Relaxed structures: Mn2Co3Ni3

The amount of Cu in Mn2Co3Ni3 was varied, by putting it in place of one Co atom (next to 4 Co, 4 Mn and 4 Ni) in cells of 32 and 16 atoms. In each cell the atoms and the lattice relaxed.

Mn2Co3Ni3 (P4mm), spin-polarized, relaxed in PBEsol (our DFT code) (doubtful):
{"group": "P4mm", "cell": {"a": 3.478, "c": 6.956}, "sites": [["Co", "1b", 0.5, 0.5, 0.5055], ["Co", "2c", 0, 0.5, 0.7456], ["Mn", "1a", 0, 0, 0.503], ["Mn", "1a", 0, 0, 0.9979], ["Ni", "1b", 0.5, 0.5, 0.9978], ["Ni", "2c", 0, 0.5, 0.2523]]}

Cu substituting for Co (next to 4 Co, 4 Mn and 4 Ni) in Mn2Co3Ni3 (P4mm), 16.7% Cu, spin-polarized, relaxed in PBEsol (our DFT code):
{"group": "I4mm", "cell": {"a": 4.944, "c": 13.827}, "sites": [["Co", "2a", 0, 0, 0.7479], ["Co", "8c", 0.2488, 0.2488, 0.6252], ["Cu", "2a", 0, 0, 0.2508], ["Mn", "4b", 0, 0.5, 0.0031], ["Mn", "4b", 0, 0.5, 0.2467], ["Ni", "2a", 0, 0, 0.0012], ["Ni", "2a", 0, 0, 0.4992], ["Ni", "8c", 0.2483, 0.2483, 0.875]]}

Cu substituting for Co (next to 4 Co, 4 Mn and 4 Ni) in Mn2Co3Ni3 (P4mm), 16.7% Cu, spin-polarized, relaxed in r2SCAN (VASP) (doubtful):
{"group": "I4mm", "cell": {"a": 5.018, "c": 14.611}, "sites": [["Co", "2a", 0, 0, 0.7514], ["Co", "8c", 0.2494, 0.2494, 0.6247], ["Cu", "2a", 0, 0, 0.2537], ["Mn", "4b", 0, 0.5, 0.2537], ["Mn", "4b", 0, 0.5, 0.4967], ["Ni", "2a", 0, 0, 0.4968], ["Ni", "2a", 0, 0, 0.9963], ["Ni", "8c", 0.2495, 0.2495, 0.8756]]}
